Relaxed structures: YScTa2O8

The amount of F in YScTa2O8 was varied, by putting it in place of one O atom (next to 2 Ta and 1 Y) in cells of 24 and 12 atoms. In each cell the atoms and the lattice relaxed.

F substituting for O (next to 2 Ta and 1 Y) in YScTa2O8 (P2), 6.25% F, spin-polarized, relaxed in r2SCAN:
24
Lattice="-4.5091 0.021 -5.3057 5.4446 -0.0168 -5.0849 -4.9542 -5.6989 -0.1064" pbc="T T T"
O -0.238 -0.551 -9.751
O -2.979 -4.998 -8.658
Ta -1.697 -3.926 -7.775
Y 0.695 -1.136 -7.817
O -5.527 -5.025 -7.114
O -0.522 -5.076 -6.961
O -0.92 -2.274 -6.834
O -3.028 -3.426 -6.324
O -3.219 -0.591 -5.99
O 1.684 -0.596 -5.838
Sc -4.482 -4.657 -5.337
Ta 3.003 -1.851 -5.233
Ta -2.023 -1.837 -5.243
Sc 0.502 -4.675 -5.113
O -0.8 -0.596 -4.498
O -6.055 -3.375 -4.248
O -0.959 -3.402 -4.173
O -3.153 -2.296 -3.719
F 1.687 -2.332 -3.623
O -3.466 -5.034 -3.511
Ta -2.239 -3.886 -2.659
Y 0.213 -1.086 -2.573
O -1.251 -2.33 -1.591
O -3.496 -3.418 -1.165

F substituting for O (next to 2 Ta and 1 Y) in YScTa2O8 (P2), 6.25% F, spin-polarized, relaxed in PBE:
24
Lattice="-4.5306 0.0182 -5.3886 5.43 -0.0185 -5.1298 -4.9586 -5.7869 -0.1278" pbc="T T T"
O -0.299 -0.624 -9.87
O -3.023 -5.057 -8.78
Ta -1.734 -3.972 -7.859
Y 0.678 -1.124 -7.898
O -5.548 -5.072 -7.226
O -0.54 -5.122 -7.038
O -0.956 -2.287 -6.949
O -3.055 -3.505 -6.384
O -3.26 -0.629 -6.065
O 1.694 -0.665 -5.904
Sc -4.487 -4.791 -5.433
Ta -2.05 -1.887 -5.317
Ta 3.022 -1.938 -5.288
Sc 0.498 -4.771 -5.169
O -0.807 -0.64 -4.571
O -0.991 -3.493 -4.266
O -6.099 -3.416 -4.34
O -3.173 -2.315 -3.755
O -3.486 -5.09 -3.573
F 1.67 -2.327 -3.644
Ta -2.246 -3.933 -2.724
Y 0.206 -1.028 -2.608
O -1.279 -2.315 -1.667
O -3.484 -3.481 -1.168

F substituting for O (next to 2 Ta and 1 Y) in YScTa2O8 (P2), 12.5% F, spin-polarized, relaxed in r2SCAN:
12
Lattice="-4.9834 -0.0323 -0.0449 0.5408 -0.0126 -5.2321 -0.0372 -5.6148 -0.0174" pbc="T T T"
Sc -4.409 -4.704 -5.182
O -0.578 -0.74 -4.553
O -1.09 -3.436 -4.17
F -3.314 -2.393 -3.871
O -3.459 -5.008 -3.384
Ta -2.211 -3.85 -2.476
Y -4.612 -1.149 -2.546
O -1.557 -1.976 -1.908
O -0.943 -4.97 -1.756
O -3.711 -3.249 -1.197
O -3.629 -0.568 -0.64
Ta -2.349 -1.948 -0.129

F substituting for O (next to 2 Ta and 1 Y) in YScTa2O8 (P2), 12.5% F, spin-polarized, relaxed in PBE:
12
Lattice="-4.9818 0.0065 -0.0844 0.5 0.014 -5.3274 0.0072 -5.7875 0.0156" pbc="T T T"
Sc -4.42 -4.829 -5.318
O -0.695 -0.681 -4.633
O -1.09 -3.466 -4.298
F -3.262 -2.308 -3.793
O -3.467 -5.022 -3.519
Y -4.678 -0.98 -2.72
Ta -2.188 -3.904 -2.544
O -1.414 -2.101 -1.855
O -0.966 -5.071 -1.793
O -3.589 -3.505 -1.117
O -3.703 -0.711 -0.715
Ta -2.357 -2.018 -0.157
